Computed properties of PbLa2Se3 (P-3m1)

This crystal was built from CaLa2Se3 (P-3m1) by replacing Ca by Pb.

Method
r2SCAN: meta-GGA DFT (VASP), gave the structure
PBEsol: plane-wave DFT (VASP), relaxed for itself
RPA@r2SCAN: random-phase approximation (VASP), at the r2SCAN geometry
SevenNet-0: machine-learned potential, relaxed for itself

Computing times, on virtual CPUs of a shared Intel Xeon server
Method | k-points | One run
r2SCAN (VASP) | 10×10×4 | 6.5 min on 2 CPUs
PBEsol (VASP) | 10×10×4 | 4.2 min on 1 CPU
SCAN (VASP) | 10×10×4 | 12 min on 1 CPU
HSE06 (VASP) | 8×8×4 | 18 min on 16 CPUs
RPA@r2SCAN (VASP) | n/a | 3.1 h on 16 CPUs
SevenNet-0 | n/a | under 1 s on 1 CPU
One run is the wall time to compute the 6-atom cell from scratch, at fixed geometry with those k-points, plus any analysis of its bands, orbitals and charges, which differs between methods. HSE06 (VASP) takes its exact exchange from every second k-point along each axis. The RPA's time for a cell covers about twenty starts of its program, on the primitive cell and several k-meshes, which count as one run.

The RPA's numerical error is about 5 meV per atom in a crystal with a clear gap and 15 in one without, or at times three times that, so it doesn't resolve smaller differences. The density of states is a broadened average over interpolated bands, and can be 20% or more from the value at the Fermi level itself.

Properties
Formation energy (eV/atom): r2SCAN gives −1.693, PBEsol gives −1.481, RPA@r2SCAN gives −1.579, SevenNet-0 gives −1.531
Volume per atom (Å³): r2SCAN gives 29.07, PBEsol gives 27.92, SevenNet-0 gives 29.89
Bulk modulus (GPa): SevenNet-0 gives 50
Density of states at E_F (states/eV per atom): r2SCAN gives 0.41, PBEsol gives 0.44

It has no band gap in r2SCAN. Local-orbital BLYP in the program SIESTA disagrees on the density of states at E_F, giving 0.63 states/eV per atom. r2SCAN in the program GPAW has no result, as it didn't converge within the allowed steps.

Stability
At 0 K, SevenNet-0 finds no imaginary vibration in a supercell of 24 atoms.

Structure
The crystal is trigonal (P-3m1). Its primitive cell in POSCAR format:
PbLa2Se3
1.0
4.3283 0 0
-2.1642 3.7484 0
0 0 10.7504
Pb Se La
1 3 2
Direct
0 0 0
0 0 0.5
0.3333 0.6667 0.8305
0.6667 0.3333 0.1695
0.3333 0.6667 0.3463
0.6667 0.3333 0.6537